Computed properties of GdYGe2 (Amm2)

The starting structure is that of GdGe (Cmcm), with half of the Gd replaced by Y in one ordered arrangement.

Structure relaxed by PBEsol in our DFT code. Also run on that structure: LDA+U (VASP; U = 6 eV on Gd f). Relaxed separately: the machine-learned potential PET-OMat-S and r2SCAN (our DFT code).

Computing times, on virtual CPUs of a shared Intel Xeon (Granite Rapids) server
Method | k-points | One run
PBEsol (our DFT code) | 10×10×10 | 40 s on 12 CPUs
LDA+U (VASP) | 10×10×10 | not given
r2SCAN (our DFT code) | 10×10×10 | 92 s on 6 CPUs
PET-OMat-S | n/a | under 1 s on 1 CPU
One run is the wall time to compute the 4-atom cell from scratch, at fixed geometry with those k-points, plus any analysis of its bands, orbitals and charges, which differs between methods.

The density of states is a broadened average over interpolated bands, and can be 20% or more from the value at the Fermi level itself. PBEsol: Without U the 4f levels lie too near the Fermi level. LDA+U: An open 4f shell can settle in one of several states. r2SCAN: Without U the 4f levels lie too near the Fermi level. The Fermi velocity is from interpolated bands, which at times puts it 10 to 20% too low. Bulk GdYGe2 was computed with parallel spins. At its relaxed geometry under PBEsol, the lower of two antiparallel starts ends within 15 meV per magnetic atom, so the true order is left open.

The crystal is orthorhombic (Amm2). Its primitive cell in extended XYZ format, in Å:
4
Lattice="3.9196 0 0 0 2.1369 5.3317 0 -2.1369 5.3317" pbc="T T T"
Ge 0 0 6.22
Ge 1.96 0 4.436
Y 0 0 9.189
Gd 1.96 0 1.482

At 0 K, PET-OMat-S finds no imaginary vibration in a supercell of 64 atoms.

Property | PBEsol | LDA+U | PET-OMat-S | r2SCAN
Formation energy (eV/atom) | −0.952 | n/a | −0.866 | −0.950
Spin moment per atom (μB) | 1.79 | 1.81 | n/a | 1.85
Volume per atom (Å³) | 22.33 | n/a | 23.46 | 23.06
Bulk modulus (GPa) | n/a | n/a | 68 | n/a
Density of states at E_F (states/eV per atom) | 0.57 | 0.53 | n/a | 0.50
Mean Fermi velocity (10⁵ m/s) | 4.0 | 4.4 | n/a | 4.5

It has no band gap in PBEsol.